Relaxed structures: RuCoNi2Si8

A uniaxial stress strained RuCoNi2Si8 along [100]. Positive strain is tensile. Indices refer to the conventional cell of the ordered crystal (Cm). The atoms and the rest of the lattice relaxed, so that the only stress is the imposed one.

RuCoNi2Si8 (Cm), relaxed in PBEsol (Quantum ESPRESSO):
{"group": "Cm", "cell": {"a": 12.759, "b": 3.795, "c": 6.656, "beta": 99.71}, "sites": [["Co", "2a", 0.2531, 0.5, 0.2627], ["Ni", "2a", 0.0007, 0.5, 0.4955], ["Ni", "2a", 0.2465, 0, 0.7479], ["Ru", "2a", 0.4995, 0.5, 0.9936], ["Si", "2a", 0.0629, 0, 0.6759], ["Si", "2a", 0.0706, 0.5, 0.1958], ["Si", "2a", 0.1866, 0.5, 0.5613], ["Si", "2a", 0.1931, 0, 0.0726], ["Si", "2a", 0.3069, 0.5, 0.9449], ["Si", "2a", 0.3139, 0, 0.4387], ["Si", "2a", 0.4307, 0, 0.7962], ["Si", "2a", 0.4355, 0.5, 0.3148]]}

RuCoNi2Si8 (Cm), +1% uniaxial strain along [100], relaxed in PBEsol (Quantum ESPRESSO):
{"group": "Cm", "cell": {"a": 12.884, "b": 3.791, "c": 6.632, "beta": 99.96}, "sites": [["Co", "2a", 0.247, 0, 0.738], ["Ni", "2a", 0.2533, 0.5, 0.2526], ["Ni", "2a", 0.4992, 0, 0.504], ["Ru", "2a", 0.0006, 0, 0.0057], ["Si", "2a", 0.0654, 0, 0.6849], ["Si", "2a", 0.0702, 0.5, 0.2037], ["Si", "2a", 0.1854, 0.5, 0.5615], ["Si", "2a", 0.1924, 0, 0.0549], ["Si", "2a", 0.3078, 0.5, 0.9287], ["Si", "2a", 0.314, 0, 0.4393], ["Si", "2a", 0.4285, 0, 0.8036], ["Si", "2a", 0.4361, 0.5, 0.3231]]}

RuCoNi2Si8 (Cm), +2% uniaxial strain along [100], relaxed in PBEsol (Quantum ESPRESSO):
{"group": "Cm", "cell": {"a": 13.012, "b": 3.786, "c": 6.607, "beta": 100.16}, "sites": [["Co", "2a", 0.247, 0, 0.7384], ["Ni", "2a", 0.2533, 0.5, 0.2528], ["Ni", "2a", 0.4992, 0, 0.504], ["Ru", "2a", 0.0006, 0, 0.0053], ["Si", "2a", 0.0663, 0, 0.6848], ["Si", "2a", 0.0711, 0.5, 0.2038], ["Si", "2a", 0.1848, 0.5, 0.5616], ["Si", "2a", 0.1916, 0, 0.0546], ["Si", "2a", 0.3086, 0.5, 0.9295], ["Si", "2a", 0.3147, 0, 0.4396], ["Si", "2a", 0.4274, 0, 0.8033], ["Si", "2a", 0.4352, 0.5, 0.3224]]}

RuCoNi2Si8 (Cm), +3% uniaxial strain along [100], relaxed in PBEsol (Quantum ESPRESSO):
{"group": "Cm", "cell": {"a": 13.139, "b": 3.782, "c": 6.578, "beta": 100.36}, "sites": [["Co", "2a", 0.2471, 0, 0.739], ["Ni", "2a", 0.2532, 0.5, 0.253], ["Ni", "2a", 0.4991, 0, 0.5036], ["Ru", "2a", 0.0007, 0, 0.0047], ["Si", "2a", 0.0673, 0, 0.6845], ["Si", "2a", 0.0721, 0.5, 0.2035], ["Si", "2a", 0.1841, 0.5, 0.562], ["Si", "2a", 0.1909, 0, 0.0546], ["Si", "2a", 0.3095, 0.5, 0.9304], ["Si", "2a", 0.3153, 0, 0.4398], ["Si", "2a", 0.4264, 0, 0.8032], ["Si", "2a", 0.4343, 0.5, 0.3217]]}

RuCoNi2Si8 (Cm), +3% uniaxial strain along [100], other dimensions held, relaxed in PBEsol (Quantum ESPRESSO):
{"group": "Cm", "cell": {"a": 13.139, "b": 3.795, "c": 6.662, "beta": 100.0}, "sites": [["Co", "2a", 0.2471, 0, 0.7386], ["Ni", "2a", 0.2533, 0.5, 0.2528], ["Ni", "2a", 0.4992, 0, 0.5038], ["Ru", "2a", 0.0007, 0, 0.005], ["Si", "2a", 0.0667, 0, 0.6854], ["Si", "2a", 0.0714, 0.5, 0.204], ["Si", "2a", 0.1845, 0.5, 0.5614], ["Si", "2a", 0.1911, 0, 0.054], ["Si", "2a", 0.309, 0.5, 0.93], ["Si", "2a", 0.315, 0, 0.4403], ["Si", "2a", 0.4271, 0, 0.803], ["Si", "2a", 0.435, 0.5, 0.3217]]}
